Relaxed structures: HfCoNiSi2

The Co and Ni atoms of HfCoNiSi2 were arranged in different patterns on the sites that they share. All patterns used one cell of 15 atoms with 6 of these sites, and the atoms and the lattice relaxed.

HfCoNiSi2 (F222), I-4m2 order, spin-polarized, relaxed in PBEsol (Quantum ESPRESSO):
{"group": "F222", "cell": {"a": 5.204, "b": 5.206, "c": 9.652}, "sites": [["Co", "4d", 0.25, 0.25, 0.75], ["Hf", "4a", 0, 0, 0], ["Ni", "4c", 0.25, 0.25, 0.25], ["Si", "8g", 0, 0, 0.3812]]}

HfCoNiSi2 (F222), F222 order, relaxed in PBEsol (Quantum ESPRESSO):
{"group": "F222", "cell": {"a": 5.206, "b": 9.621, "c": 15.674}, "sites": [["Co", "4d", 0.25, 0.25, 0.75], ["Co", "8h", 0.25, 0.25, 0.584], ["Hf", "4a", 0, 0, 0], ["Hf", "8g", 0, 0, 0.3333], ["Ni", "4c", 0.25, 0.25, 0.25], ["Ni", "8h", 0.25, 0.25, 0.0826], ["Si", "8f", 0, 0.1191, 0.5], ["Si", "16k", 0.0035, 0.1194, 0.8333]]}

HfCoNiSi2 (C2), relaxed in PBEsol (Quantum ESPRESSO):
{"group": "C2", "cell": {"a": 5.225, "b": 15.631, "c": 5.469, "beta": 118.53}, "sites": [["Co", "2b", 0, 0.0836, 0.5], ["Co", "2b", 0, 0.2504, 0.5], ["Co", "2b", 0, 0.5828, 0.5], ["Hf", "2a", 0, 0.0008, 0], ["Hf", "2a", 0, 0.3329, 0], ["Hf", "2a", 0, 0.6662, 0], ["Ni", "2b", 0, 0.4163, 0.5], ["Ni", "2b", 0, 0.7502, 0.5], ["Ni", "2b", 0, 0.9168, 0.5], ["Si", "4c", 0.1189, 0.1663, 0.2412], ["Si", "4c", 0.1197, 0.5007, 0.2391], ["Si", "4c", 0.1203, 0.8331, 0.2368]]}
